Relaxed structures: TaNbWMo

In TaNbWMo, every Nb atom was replaced by Ti, Zr or Hf. Each began in the structure of TaNbWMo, and the atoms and the lattice relaxed within its symmetry.

TaNbWMo (F-43m), relaxed in TM (VASP):
{"group": "F-43m", "cell": {"a": 6.433}, "sites": [["Mo", "4d", 0.25, 0.25, 0.75], ["Nb", "4b", 0, 0, 0.5], ["Ta", "4a", 0, 0, 0], ["W", "4c", 0.25, 0.25, 0.25]]}

TaTiWMo (F-43m), relaxed in LDA (ABINIT):
{"group": "F-43m", "cell": {"a": 6.285}, "sites": [["Mo", "4d", 0.25, 0.25, 0.75], ["Ta", "4a", 0, 0, 0], ["Ti", "4b", 0, 0, 0.5], ["W", "4c", 0.25, 0.25, 0.25]]}

TaTiWMo (F-43m), relaxed in TM (VASP):
{"group": "F-43m", "cell": {"a": 6.379}, "sites": [["Mo", "4d", 0.25, 0.25, 0.75], ["Ta", "4a", 0, 0, 0], ["Ti", "4b", 0, 0, 0.5], ["W", "4c", 0.25, 0.25, 0.25]]}

TaZrWMo (F-43m), relaxed in PBEsol (VASP):
{"group": "F-43m", "cell": {"a": 6.502}, "sites": [["Mo", "4d", 0.25, 0.25, 0.75], ["Ta", "4a", 0, 0, 0], ["W", "4c", 0.25, 0.25, 0.25], ["Zr", "4b", 0, 0, 0.5]]}

TaZrWMo (F-43m), relaxed in LDA (ABINIT):
{"group": "F-43m", "cell": {"a": 6.446}, "sites": [["Mo", "4d", 0.25, 0.25, 0.75], ["Ta", "4a", 0, 0, 0], ["W", "4c", 0.25, 0.25, 0.25], ["Zr", "4b", 0, 0, 0.5]]}

TaZrWMo (F-43m), relaxed in TM (VASP):
{"group": "F-43m", "cell": {"a": 6.537}, "sites": [["Mo", "4d", 0.25, 0.25, 0.75], ["Ta", "4a", 0, 0, 0], ["W", "4c", 0.25, 0.25, 0.25], ["Zr", "4b", 0, 0, 0.5]]}

TaHfWMo (F-43m), relaxed in PBEsol (VASP):
{"group": "F-43m", "cell": {"a": 6.482}, "sites": [["Hf", "4b", 0, 0, 0.5], ["Mo", "4d", 0.25, 0.25, 0.75], ["Ta", "4a", 0, 0, 0], ["W", "4c", 0.25, 0.25, 0.25]]}

TaHfWMo (F-43m), relaxed in LDA (ABINIT):
{"group": "F-43m", "cell": {"a": 6.415}, "sites": [["Hf", "4b", 0, 0, 0.5], ["Mo", "4d", 0.25, 0.25, 0.75], ["Ta", "4a", 0, 0, 0], ["W", "4c", 0.25, 0.25, 0.25]]}

TaHfWMo (F-43m), relaxed in TM (VASP):
{"group": "F-43m", "cell": {"a": 6.511}, "sites": [["Hf", "4b", 0, 0, 0.5], ["Mo", "4d", 0.25, 0.25, 0.75], ["Ta", "4a", 0, 0, 0], ["W", "4c", 0.25, 0.25, 0.25]]}

TaHfWMo (F-43m), held on the lattice of TaNbWMo, relaxed in r2SCAN (VASP):
{"group": "F-43m", "cell": {"a": 6.45}, "sites": [["Hf", "4b", 0, 0, 0.5], ["Mo", "4d", 0.25, 0.25, 0.75], ["Ta", "4a", 0, 0, 0], ["W", "4c", 0.25, 0.25, 0.25]]}

TaHfWMo (F-43m), held on the lattice of TaNbWMo, relaxed in PBEsol (VASP):
{"group": "F-43m", "cell": {"a": 6.404}, "sites": [["Hf", "4b", 0, 0, 0.5], ["Mo", "4d", 0.25, 0.25, 0.75], ["Ta", "4a", 0, 0, 0], ["W", "4c", 0.25, 0.25, 0.25]]}

TaHfWMo (F-43m), held on the lattice of TaNbWMo, relaxed in LDA (ABINIT):
{"group": "F-43m", "cell": {"a": 6.355}, "sites": [["Hf", "4b", 0, 0, 0.5], ["Mo", "4d", 0.25, 0.25, 0.75], ["Ta", "4a", 0, 0, 0], ["W", "4c", 0.25, 0.25, 0.25]]}

TaHfWMo (F-43m), held on the lattice of TaNbWMo, relaxed in TM (VASP):
{"group": "F-43m", "cell": {"a": 6.433}, "sites": [["Hf", "4b", 0, 0, 0.5], ["Mo", "4d", 0.25, 0.25, 0.75], ["Ta", "4a", 0, 0, 0], ["W", "4c", 0.25, 0.25, 0.25]]}
